Relaxed structures: WMoS4

In WMoS4, every W atom was replaced by V, Nb, Sn or Re. Each began in the structure of WMoS4, and the atoms and the lattice relaxed within its symmetry.

WMoS4 (Amm2), relaxed in HSE06+D3(BJ) (our DFT code):
{"group": "Amm2", "cell": {"a": 3.128, "b": 12.078, "c": 5.389}, "sites": [["Mo", "2b", 0.5, 0, 0.4971], ["S", "4d", 0, 0.1286, 0.3321], ["S", "4e", 0.5, 0.1287, 0.8314], ["W", "2a", 0, 0, 0.999]]}

WMoS4 (Amm2), relaxed in optB88-vdW (CP2K):
{"group": "Amm2", "cell": {"a": 3.201, "b": 12.555, "c": 5.524}, "sites": [["Mo", "2b", 0.5, 0, 0.4969], ["S", "4d", 0, 0.1253, 0.3307], ["S", "4e", 0.5, 0.1249, 0.8327], ["W", "2a", 0, 0, 0.9994]]}

VMoS4 (Amm2), unstable to distortion according to a learned potential, relaxed in r2SCAN+D3(BJ) (our DFT code):
{"group": "Amm2", "cell": {"a": 3.175, "b": 12.028, "c": 5.495}, "sites": [["Mo", "2b", 0.5, 0, 0.4997], ["S", "4d", 0, 0.1255, 0.3252], ["S", "4e", 0.5, 0.1236, 0.8389], ["V", "2a", 0, 0, 0.995]]}

VMoS4 (Amm2), unstable to distortion according to a learned potential, relaxed in rVV10 (our DFT code):
{"group": "Amm2", "cell": {"a": 3.221, "b": 12.113, "c": 5.575}, "sites": [["Mo", "2b", 0.5, 0, 0.4991], ["S", "4d", 0, 0.1267, 0.3253], ["S", "4e", 0.5, 0.1244, 0.8387], ["V", "2a", 0, 0, 0.996]]}

VMoS4 (Amm2), unstable to distortion according to a learned potential, relaxed in HSE06+D3(BJ) (our DFT code):
{"group": "Amm2", "cell": {"a": 3.119, "b": 11.608, "c": 5.376}, "sites": [["Mo", "2b", 0.5, 0, 0.5013], ["S", "4d", 0, 0.1294, 0.3241], ["S", "4e", 0.5, 0.128, 0.8403], ["V", "2a", 0, 0, 0.993]]}

VMoS4 (Amm2), unstable to distortion according to a learned potential, relaxed in optB88-vdW (CP2K):
{"group": "Amm2", "cell": {"a": 3.199, "b": 12.046, "c": 5.531}, "sites": [["Mo", "2b", 0.5, 0, 0.4982], ["S", "4d", 0, 0.1272, 0.3253], ["S", "4e", 0.5, 0.1245, 0.8386], ["V", "2a", 0, 0, 0.997]]}

NbMoS4 (Amm2), unstable to distortion according to a learned potential, relaxed in rVV10 (our DFT code):
{"group": "Amm2", "cell": {"a": 3.311, "b": 12.247, "c": 5.719}, "sites": [["Mo", "2b", 0.5, 0, 0.5009], ["Nb", "2a", 0, 0, 0.994], ["S", "4d", 0, 0.1263, 0.3365], ["S", "4e", 0.5, 0.129, 0.8276]]}

NbMoS4 (Amm2), unstable to distortion according to a learned potential, relaxed in HSE06+D3(BJ) (our DFT code):
{"group": "Amm2", "cell": {"a": 3.213, "b": 11.739, "c": 5.537}, "sites": [["Mo", "2b", 0.5, 0, 0.5024], ["Nb", "2a", 0, 0, 0.9918], ["S", "4d", 0, 0.1292, 0.3368], ["S", "4e", 0.5, 0.133, 0.8277]]}

NbMoS4 (Amm2), unstable to distortion according to a learned potential, relaxed in optB88-vdW (CP2K):
{"group": "Amm2", "cell": {"a": 3.288, "b": 12.173, "c": 5.671}, "sites": [["Mo", "2b", 0.5, 0, 0.5002], ["Nb", "2a", 0, 0, 0.9947], ["S", "4d", 0, 0.1268, 0.3364], ["S", "4e", 0.5, 0.1292, 0.8277]]}

SnMoS4 (Amm2), unstable to distortion according to a learned potential, relaxed in rVV10 (our DFT code):
{"group": "Amm2", "cell": {"a": 3.452, "b": 11.887, "c": 6.381}, "sites": [["Mo", "2b", 0.5, 0, 0.5064], ["S", "4d", 0, 0.1282, 0.3659], ["S", "4e", 0.5, 0.1329, 0.7927], ["Sn", "2a", 0, 0, 0.9996]]}

SnMoS4 (Amm2), unstable to distortion according to a learned potential, relaxed in HSE06+D3(BJ) (our DFT code):
{"group": "Amm2", "cell": {"a": 3.328, "b": 11.76, "c": 6.05}, "sites": [["Mo", "2b", 0.5, 0, 0.4995], ["S", "4d", 0, 0.1283, 0.3591], ["S", "4e", 0.5, 0.131, 0.8033], ["Sn", "2a", 0, 0, 0.9989]]}

SnMoS4 (Amm2), unstable to distortion according to a learned potential, relaxed in optB88-vdW (CP2K):
{"group": "Amm2", "cell": {"a": 3.439, "b": 11.864, "c": 6.406}, "sites": [["Mo", "2b", 0.5, 0, 0.5077], ["S", "4d", 0, 0.1281, 0.3688], ["S", "4e", 0.5, 0.1334, 0.7887], ["Sn", "2a", 0, 0, 0.0003]]}

ReMoS4 (Amm2), relaxed in rVV10 (our DFT code):
{"group": "Amm2", "cell": {"a": 3.191, "b": 12.51, "c": 5.584}, "sites": [["Mo", "2b", 0.5, 0, 0.4791], ["Re", "2a", 0, 0, 0.0182], ["S", "4d", 0, 0.1312, 0.3316], ["S", "4e", 0.5, 0.1213, 0.8313]]}

ReMoS4 (Amm2), relaxed in HSE06+D3(BJ) (our DFT code):
{"group": "Amm2", "cell": {"a": 3.08, "b": 12.087, "c": 5.403}, "sites": [["Mo", "2b", 0.5, 0, 0.4788], ["Re", "2a", 0, 0, 0.0194], ["S", "4d", 0, 0.1342, 0.3318], ["S", "4e", 0.5, 0.1237, 0.8307]]}

ReMoS4 (Amm2), relaxed in optB88-vdW (CP2K):
{"group": "Amm2", "cell": {"a": 3.18, "b": 12.438, "c": 5.543}, "sites": [["Mo", "2b", 0.5, 0, 0.4798], ["Re", "2a", 0, 0, 0.0171], ["S", "4d", 0, 0.1309, 0.3309], ["S", "4e", 0.5, 0.1213, 0.8322]]}

VMoS4 (Amm2), held on the lattice of WMoS4, relaxed in r2SCAN+D3(BJ) (our DFT code):
{"group": "Amm2", "cell": {"a": 3.176, "b": 12.545, "c": 5.482}, "sites": [["Mo", "2b", 0.5, 0, 0.4998], ["S", "4d", 0, 0.1209, 0.3255], ["S", "4e", 0.5, 0.119, 0.8388], ["V", "2a", 0, 0, 0.9948]]}

VMoS4 (Amm2), held on the lattice of WMoS4, relaxed in rVV10 (our DFT code):
{"group": "Amm2", "cell": {"a": 3.223, "b": 12.575, "c": 5.562}, "sites": [["Mo", "2b", 0.5, 0, 0.499], ["S", "4d", 0, 0.1226, 0.3256], ["S", "4e", 0.5, 0.1203, 0.8386], ["V", "2a", 0, 0, 0.9958]]}

VMoS4 (Amm2), held on the lattice of WMoS4, relaxed in HSE06+D3(BJ) (our DFT code):
{"group": "Amm2", "cell": {"a": 3.128, "b": 12.083, "c": 5.389}, "sites": [["Mo", "2b", 0.5, 0, 0.5015], ["S", "4d", 0, 0.1247, 0.3244], ["S", "4e", 0.5, 0.1234, 0.8401], ["V", "2a", 0, 0, 0.9925]]}

VMoS4 (Amm2), held on the lattice of WMoS4, relaxed in optB88-vdW (CP2K):
{"group": "Amm2", "cell": {"a": 3.201, "b": 12.554, "c": 5.524}, "sites": [["Mo", "2b", 0.5, 0, 0.4984], ["S", "4d", 0, 0.1226, 0.3256], ["S", "4e", 0.5, 0.1201, 0.8385], ["V", "2a", 0, 0, 0.9966]]}
